Relaxed structures: AgInSe2

In AgInSe2, a fraction x of the Se atoms was replaced by S. Every composition used one cell of 8 atoms with 4 of these sites, and the atoms and the lattice relaxed.

AgInSeS (I212121), relaxed in SOGGA (VASP):
{"group": "I2_12_12_1", "cell": {"a": 5.826, "b": 5.962, "c": 11.58}, "sites": [["Ag", "4c", 0, 0.25, 0.6076], ["In", "4c", 0, 0.25, 0.1243], ["S", "4b", 0.25, 0.4873, 0], ["Se", "4a", 0.2379, 0, 0.75]]}

AgInSeS (I212121), relaxed in HISS (our DFT code):
{"group": "I2_12_12_1", "cell": {"a": 5.949, "b": 6.078, "c": 11.536}, "sites": [["Ag", "4c", 0, 0.25, 0.6105], ["In", "4c", 0, 0.25, 0.1231], ["S", "4b", 0.25, 0.4754, 0], ["Se", "4a", 0.2459, 0, 0.25]]}

AgInS2 (I-42d), relaxed in SOGGA (VASP):
{"group": "I-42d", "cell": {"a": 5.776, "c": 11.295}, "sites": [["Ag", "4a", 0, 0, 0], ["In", "4b", 0, 0, 0.5], ["S", "8d", 0.2464, 0.75, 0.625]]}

AgInS2 (I-42d), relaxed in HISS (our DFT code):
{"group": "I-42d", "cell": {"a": 5.897, "c": 11.26}, "sites": [["Ag", "4a", 0, 0, 0], ["In", "4b", 0, 0, 0.5], ["S", "8d", 0.2322, 0.75, 0.625]]}
